Relaxed structures: GeAs

In GeAs, a fraction x of the Ge atoms was replaced by Sn. Every composition used one cell of 12 atoms with 6 of these sites, and the atoms and the lattice relaxed.

GeAs (C2/m), relaxed in r2SCAN+D3(BJ) (our DFT code):
{"group": "C2/m", "cell": {"a": 15.912, "b": 3.783, "c": 9.589, "beta": 102.72}, "sites": [["As", "4i", 0.0341, 0, 0.3302], ["As", "4i", 0.1569, 0.5, 0.0434], ["As", "4i", 0.1571, 0.5, 0.6832], ["Ge", "4i", 0.0679, 0, 0.0899], ["Ge", "4i", 0.1287, 0.5, 0.422], ["Ge", "4i", 0.2428, 0.5, 0.288]]}

GeAs (C2/m), relaxed in rVV10 (our DFT code):
{"group": "C2/m", "cell": {"a": 15.897, "b": 3.901, "c": 9.688, "beta": 100.65}, "sites": [["As", "4i", 0.0319, 0, 0.3328], ["As", "4i", 0.1526, 0.5, 0.6887], ["As", "4i", 0.1602, 0.5, 0.0394], ["Ge", "4i", 0.0687, 0, 0.0882], ["Ge", "4i", 0.1271, 0.5, 0.4241], ["Ge", "4i", 0.2454, 0.5, 0.2845]]}

GeAs (C2/m), relaxed in optB88-vdW (CP2K):
{"group": "C2/m", "cell": {"a": 15.98, "b": 3.887, "c": 9.71, "beta": 101.16}, "sites": [["As", "4i", 0.0321, 0, 0.3325], ["As", "4i", 0.1533, 0.5, 0.6878], ["As", "4i", 0.1596, 0.5, 0.0401], ["Ge", "4i", 0.0685, 0, 0.089], ["Ge", "4i", 0.1275, 0.5, 0.4238], ["Ge", "4i", 0.2449, 0.5, 0.2852]]}

SnGe2As3 (Cm), relaxed in rVV10 (our DFT code):
{"group": "Cm", "cell": {"a": 16.079, "b": 3.995, "c": 9.897, "beta": 98.9}, "sites": [["As", "2a", 0.0239, 0, 0.3212], ["As", "2a", 0.1533, 0.5, 0.7057], ["As", "2a", 0.1686, 0.5, 0.0462], ["As", "2a", 0.3331, 0, 0.961], ["As", "2a", 0.3483, 0, 0.3109], ["As", "2a", 0.4638, 0.5, 0.6465], ["Ge", "2a", 0.0783, 0, 0.093], ["Ge", "2a", 0.2502, 0.5, 0.2839], ["Ge", "2a", 0.2533, 0, 0.7212], ["Ge", "2a", 0.3692, 0, 0.5706], ["Sn", "2a", 0.1231, 0.5, 0.4302], ["Sn", "2a", 0.4351, 0.5, 0.9096]]}

SnGe2As3 (Cm), relaxed in optB88-vdW (CP2K):
{"group": "Cm", "cell": {"a": 16.21, "b": 3.983, "c": 9.93, "beta": 99.51}, "sites": [["As", "2a", 0.0249, 0, 0.3214], ["As", "2a", 0.1542, 0.5, 0.7039], ["As", "2a", 0.1678, 0.5, 0.0469], ["As", "2a", 0.3342, 0, 0.9599], ["As", "2a", 0.3472, 0, 0.3121], ["As", "2a", 0.463, 0.5, 0.6474], ["Ge", "2a", 0.078, 0, 0.0937], ["Ge", "2a", 0.2493, 0.5, 0.2847], ["Ge", "2a", 0.2539, 0, 0.7205], ["Ge", "2a", 0.3685, 0, 0.571], ["Sn", "2a", 0.1238, 0.5, 0.4295], ["Sn", "2a", 0.4351, 0.5, 0.9091]]}

SnGeAs2 (Cm), relaxed in rVV10 (our DFT code):
{"group": "Cm", "cell": {"a": 16.121, "b": 4.044, "c": 10.006, "beta": 98.78}, "sites": [["As", "2a", 0.0268, 0, 0.3264], ["As", "2a", 0.1505, 0.5, 0.7053], ["As", "2a", 0.163, 0.5, 0.0449], ["As", "2a", 0.3299, 0, 0.9605], ["As", "2a", 0.3482, 0, 0.2921], ["As", "2a", 0.4756, 0.5, 0.6623], ["Ge", "2a", 0.0749, 0, 0.0963], ["Ge", "2a", 0.249, 0, 0.7241], ["Ge", "2a", 0.2504, 0.5, 0.2756], ["Sn", "2a", 0.1264, 0.5, 0.4309], ["Sn", "2a", 0.3731, 0, 0.5674], ["Sn", "2a", 0.4322, 0.5, 0.9141]]}

SnGeAs2 (Cm), relaxed in optB88-vdW (CP2K):
{"group": "Cm", "cell": {"a": 16.276, "b": 4.032, "c": 10.044, "beta": 99.43}, "sites": [["As", "2a", 0.0277, 0, 0.3262], ["As", "2a", 0.1519, 0.5, 0.7032], ["As", "2a", 0.1621, 0.5, 0.0457], ["As", "2a", 0.331, 0, 0.9595], ["As", "2a", 0.3468, 0, 0.2939], ["As", "2a", 0.4746, 0.5, 0.6632], ["Ge", "2a", 0.0747, 0, 0.097], ["Ge", "2a", 0.2492, 0.5, 0.2763], ["Ge", "2a", 0.2501, 0, 0.723], ["Sn", "2a", 0.1269, 0.5, 0.4299], ["Sn", "2a", 0.3728, 0, 0.5681], ["Sn", "2a", 0.4322, 0.5, 0.9139]]}

Sn5GeAs6 (Cm), relaxed in rVV10 (our DFT code):
{"group": "Cm", "cell": {"a": 16.43, "b": 4.138, "c": 10.171, "beta": 97.55}, "sites": [["As", "2a", 0.0283, 0, 0.3375], ["As", "2a", 0.1372, 0.5, 0.7011], ["As", "2a", 0.1769, 0.5, 0.0478], ["As", "2a", 0.3343, 0, 0.9673], ["As", "2a", 0.3482, 0, 0.2943], ["As", "2a", 0.4718, 0.5, 0.6547], ["Ge", "2a", 0.253, 0.5, 0.2799], ["Sn", "2a", 0.0777, 0, 0.0927], ["Sn", "2a", 0.1258, 0.5, 0.4313], ["Sn", "2a", 0.2434, 0, 0.7254], ["Sn", "2a", 0.3741, 0, 0.5626], ["Sn", "2a", 0.4293, 0.5, 0.9054]]}

Sn5GeAs6 (Cm), relaxed in optB88-vdW (CP2K):
{"group": "Cm", "cell": {"a": 16.613, "b": 4.126, "c": 10.216, "beta": 98.16}, "sites": [["As", "2a", 0.0292, 0, 0.3366], ["As", "2a", 0.1396, 0.5, 0.6995], ["As", "2a", 0.1754, 0.5, 0.0494], ["As", "2a", 0.3359, 0, 0.9655], ["As", "2a", 0.3463, 0, 0.2963], ["As", "2a", 0.4706, 0.5, 0.6548], ["Ge", "2a", 0.2515, 0.5, 0.2811], ["Sn", "2a", 0.0773, 0, 0.0931], ["Sn", "2a", 0.1259, 0.5, 0.4308], ["Sn", "2a", 0.2449, 0, 0.7246], ["Sn", "2a", 0.3733, 0, 0.5634], ["Sn", "2a", 0.43, 0.5, 0.9049]]}

SnAs (C2/m), relaxed in r2SCAN+D3(BJ) (our DFT code):
{"group": "C2/m", "cell": {"a": 16.537, "b": 4.064, "c": 10.062, "beta": 98.4}, "sites": [["As", "4i", 0.0305, 0, 0.3401], ["As", "4i", 0.1422, 0.5, 0.7001], ["As", "4i", 0.166, 0.5, 0.0393], ["Sn", "4i", 0.073, 0, 0.0942], ["Sn", "4i", 0.1246, 0.5, 0.4346], ["Sn", "4i", 0.2454, 0, 0.7202]]}

SnAs (C2/m), relaxed in optB88-vdW (CP2K):
{"group": "C2/m", "cell": {"a": 16.819, "b": 4.169, "c": 10.262, "beta": 98.0}, "sites": [["As", "4i", 0.0295, 0, 0.3397], ["As", "4i", 0.1412, 0.5, 0.7012], ["As", "4i", "1/6", 0.5, 0.0368], ["Sn", "4i", 0.0732, 0, 0.0929], ["Sn", "4i", 0.1239, 0.5, 0.434], ["Sn", "4i", 0.245, 0, 0.722]]}
